Relaxed structures: SnSiGe2

Films of SnSiGe2 with (100) faces were cut to different thicknesses. Hydrogen caps every broken bond. Indices refer to the conventional cell of the ordered crystal (Pmn21). On the cubic axes of the simpler crystal in which Si and Sn aren't told apart, (100) is of the type {110}. The in-plane lattice was held at the bulk's, and all atoms relaxed.

SnSiGe2 (Pmn21), relaxed in PBEsol:
{"group": "Pmn2_1", "cell": {"a": 4.106, "b": 8.237, "c": 5.816}, "sites": [["Ge", "2a", 0, 0.393, 0.2732], ["Ge", "2a", 0, 0.8585, 0.2248], ["Si", "2a", 0, 0.6145, 0.0022], ["Sn", "2a", 0, 0.1357, 0.9998]]}

The (100) surface of SnSiGe2 (Pmn21), 4.1 Å film, hydrogen-capped, relaxed in PBEsol:
16
Lattice="8.2369 0 0 0 5.8157 0 0 0 17.8139" pbc="T T F"
H 7.069 1.932 6.401
H 1.23 5.17 6.663
H 4.945 5.308 6.668
H 3.232 2.071 6.752
Sn 7.154 2.904 7.828
Ge 1.154 4.248 7.906
Ge 5.025 4.428 7.94
Si 3.148 2.95 7.972
Si 5.089 0.042 9.842
Ge 7.083 1.34 9.908
Ge 3.211 1.52 9.874
Sn 1.083 5.812 9.986
H 3.292 2.4 11.146
H 5.005 4.979 11.062
H 7.007 2.263 11.151
H 1.168 4.839 11.413

The (100) surface of SnSiGe2 (Pmn21), 4.1 Å film, hydrogen-capped, relaxed in r2SCAN:
16
Lattice="8.2539 0 0 0 5.8251 0 0 0 17.8139" pbc="T T F"
H 7.087 1.943 6.396
H 1.238 5.172 6.677
H 4.95 5.302 6.679
H 3.234 2.09 6.759
Sn 7.171 2.909 7.819
Ge 1.159 4.254 7.909
Ge 5.035 4.431 7.941
Si 3.154 2.955 7.973
Si 5.1 0.043 9.841
Ge 7.095 1.342 9.905
Ge 3.218 1.519 9.873
Sn 1.083 5.822 9.995
H 7.016 2.26 11.137
H 3.303 2.39 11.135
H 5.02 5.003 11.054
H 1.167 4.855 11.418

The (100) surface of SnSiGe2 (Pmn21), 6.2 Å film, hydrogen-capped, relaxed in PBEsol:
20
Lattice="8.2369 0 0 0 5.8157 0 0 0 19.8672" pbc="T T F"
H 6.982 1.951 6.402
H 1.238 5.102 6.571
H 4.938 5.366 6.742
H 3.312 2.049 6.779
Sn 7.131 2.911 7.836
Ge 1.161 4.221 7.845
Si 3.167 2.942 7.983
Ge 5.016 4.459 7.998
Si 5.082 0.044 9.934
Ge 7.091 1.347 9.934
Ge 3.203 1.56 9.934
Sn 1.092 5.792 9.934
Si 3.167 2.942 11.884
Ge 5.016 4.459 11.87
Sn 7.131 2.911 12.032
Ge 1.161 4.221 12.022
H 3.312 2.049 13.088
H 4.938 5.366 13.126
H 1.238 5.102 13.296
H 6.982 1.951 13.465

The (100) surface of SnSiGe2 (Pmn21), 6.2 Å film, hydrogen-capped, relaxed in r2SCAN:
20
Lattice="8.2539 0 0 0 5.8251 0 0 0 19.8672" pbc="T T F"
H 7.002 1.958 6.401
H 1.247 5.102 6.578
H 4.942 5.358 6.748
H 3.313 2.068 6.786
Sn 7.149 2.916 7.827
Ge 1.166 4.229 7.843
Si 3.173 2.949 7.984
Ge 5.026 4.464 7.997
Si 5.093 0.046 9.934
Ge 7.102 1.353 9.934
Ge 3.208 1.561 9.934
Sn 1.089 5.805 9.934
Si 3.173 2.949 11.883
Ge 5.026 4.464 11.87
Sn 7.149 2.916 12.04
Ge 1.166 4.229 12.025
H 3.313 2.068 13.081
H 4.942 5.358 13.119
H 1.247 5.102 13.289
H 7.002 1.958 13.466

The (100) surface of SnSiGe2 (Pmn21), 8.2 Å film, hydrogen-capped, relaxed in PBEsol:
24
Lattice="8.2369 0 0 0 5.8157 0 0 0 21.9204" pbc="T T F"
H 6.959 2.002 6.352
H 1.27 5.07 6.543
H 3.332 2.013 6.827
H 4.906 5.385 6.777
Sn 7.122 2.924 7.81
Ge 1.17 4.21 7.832
Si 3.171 2.93 8.014
Ge 5.002 4.462 8.021
Ge 7.087 1.339 9.895
Sn 1.096 5.795 9.914
Si 5.078 0.037 9.966
Ge 3.207 1.568 9.983
Ge 5.03 4.476 11.938
Si 3.159 2.945 11.955
Sn 7.141 2.887 12.007
Ge 1.15 4.247 12.025
Si 5.066 0.022 13.907
Ge 3.234 1.554 13.899
Sn 1.115 0.016 14.11
Ge 7.067 1.302 14.089
H 3.331 2.477 15.143
H 4.905 4.921 15.093
H 6.967 2.162 15.377
H 1.277 4.91 15.568

The (100) surface of SnSiGe2 (Pmn21), 8.2 Å film, hydrogen-capped, relaxed in r2SCAN:
24
Lattice="8.2539 0 0 0 5.8251 0 0 0 21.9204" pbc="T T F"
H 6.982 2.01 6.347
H 1.279 5.072 6.552
H 3.331 2.033 6.833
H 4.911 5.375 6.781
Sn 7.141 2.928 7.799
Ge 1.176 4.218 7.829
Si 3.177 2.936 8.013
Ge 5.013 4.466 8.018
Ge 7.098 1.343 9.891
Sn 1.094 5.807 9.914
Si 5.089 0.038 9.963
Ge 3.212 1.57 9.982
Ge 5.042 4.483 11.939
Sn 7.16 2.894 12.007
Si 3.165 2.951 11.958
Ge 1.155 4.255 12.03
Si 5.077 0.024 13.907
Ge 3.24 1.553 13.902
Sn 1.113 0.015 14.121
Ge 7.078 1.306 14.092
H 3.343 2.462 15.139
H 4.923 4.946 15.087
H 6.975 2.159 15.369
H 1.272 4.922 15.573

The (100) surface of SnSiGe2 (Pmn21), 10.3 Å film, hydrogen-capped, relaxed in PBEsol:
28
Lattice="8.2369 0 0 0 5.8157 0 0 0 23.9737" pbc="T T F"
H 6.945 2.024 6.331
H 1.285 5.038 6.511
H 4.897 5.404 6.813
H 3.345 1.999 6.854
Sn 7.118 2.926 7.801
Ge 1.174 4.205 7.816
Si 3.175 2.926 8.031
Ge 5 4.463 8.043
Ge 7.081 1.334 9.882
Sn 1.101 5.803 9.89
Si 5.075 0.031 9.993
Ge 3.216 1.572 10.006
Si 3.16 2.941 11.987
Sn 7.141 2.891 11.987
Ge 1.152 4.24 11.987
Ge 5.028 4.487 11.987
Si 5.075 0.031 13.981
Ge 3.216 1.572 13.968
Ge 7.081 1.334 14.092
Sn 1.101 5.803 14.084
Si 3.175 2.926 15.943
Ge 5 4.463 15.93
Sn 7.118 2.926 16.173
Ge 1.174 4.205 16.157
H 3.345 1.999 17.12
H 4.897 5.404 17.161
H 1.285 5.038 17.463
H 6.945 2.024 17.642

The (100) surface of SnSiGe2 (Pmn21), 10.3 Å film, hydrogen-capped, relaxed in r2SCAN:
28
Lattice="8.2539 0 0 0 5.8251 0 0 0 23.9737" pbc="T T F"
H 6.965 2.029 6.327
H 1.292 5.039 6.516
H 4.903 5.393 6.815
H 3.345 2.02 6.857
Sn 7.136 2.93 7.789
Ge 1.179 4.213 7.81
Si 3.181 2.934 8.028
Ge 5.011 4.466 8.039
Ge 7.093 1.339 9.878
Sn 1.098 5.814 9.887
Si 5.086 0.033 9.988
Ge 3.219 1.573 10.001
Si 3.167 2.946 11.987
Sn 7.159 2.898 11.987
Ge 1.157 4.248 11.987
Ge 5.04 4.495 11.987
Si 5.086 0.033 13.985
Ge 3.219 1.573 13.972
Ge 7.093 1.339 14.096
Sn 1.098 5.814 14.087
Si 3.181 2.934 15.946
Ge 5.011 4.466 15.935
Sn 7.136 2.93 16.185
Ge 1.179 4.213 16.163
H 3.345 2.02 17.116
H 4.903 5.393 17.159
H 1.292 5.039 17.458
H 6.965 2.029 17.646
